Relaxed structures: GeBiSbTe4

One point defect at a time was put into a sheet of GeBiSbTe4: Te vacancy (next to 3 Bi and 3 Ge); Te vacancy (next to 3 Bi). The perfect cell has 28 atoms. Its lattice was held, and the atoms relaxed.

A neutral Te vacancy (next to 3 Bi and 3 Ge) in a sheet of GeBiSbTe4, 28-atom cell, relaxed in PBE (GPAW):
27
Lattice="8.6476 0 0 -4.3238 7.489 0 0 0 23.9428" pbc="T T F"
Te 0 0.001 6.542
Te 4.324 0 6.489
Te -2.161 3.744 6.542
Te 2.161 3.744 6.542
Sb 4.324 2.463 8.18
Sb -2.133 6.258 8.18
Sb 2.133 6.258 8.18
Sb 0 2.496 8.265
Te 2.153 1.253 10.226
Te 6.495 1.253 10.226
Te 0 4.982 10.226
Te 4.324 4.993 10.279
Ge 2.223 3.78 11.862
Ge 6.425 3.78 11.862
Ge 4.324 7.419 11.862
Ge 4.324 0 11.986
Te 4.324 2.508 13.569
Te -2.172 6.235 13.569
Te 2.172 6.235 13.569
Bi 2.008 1.337 15.581
Bi 6.639 1.337 15.581
Bi 0 4.815 15.581
Bi 4.324 4.993 15.764
Te 4.324 0 17.132
Te 0 0.028 17.454
Te -2.138 3.731 17.454
Te 2.138 3.731 17.454

A neutral Te vacancy (next to 3 Bi) in a sheet of GeBiSbTe4, 28-atom cell, relaxed in PBE (GPAW):
27
Lattice="8.6476 0 0 -4.3238 7.489 0 0 0 23.9428" pbc="T T F"
Te 0 0 6.511
Te 4.324 0.023 6.507
Te 2.181 3.733 6.507
Te 6.466 3.733 6.507
Sb 0 2.507 8.171
Sb 4.324 2.496 8.215
Sb -2.153 6.235 8.171
Sb 2.153 6.235 8.171
Te 2.164 1.25 10.207
Te 6.483 1.25 10.207
Te 0 4.993 10.211
Te 4.324 4.99 10.207
Ge 4.324 0.042 11.836
Ge 2.198 3.724 11.836
Ge 6.45 3.724 11.836
Ge 0 0 11.96
Te 0 2.506 13.539
Te -2.154 6.236 13.539
Te 2.154 6.236 13.539
Te 4.324 2.496 13.668
Bi 2.034 1.174 15.645
Bi 6.614 1.174 15.645
Bi 4.324 5.141 15.645
Bi 0 4.993 15.793
Te 4.324 0.048 17.395
Te 2.203 3.721 17.395
Te 6.444 3.721 17.395
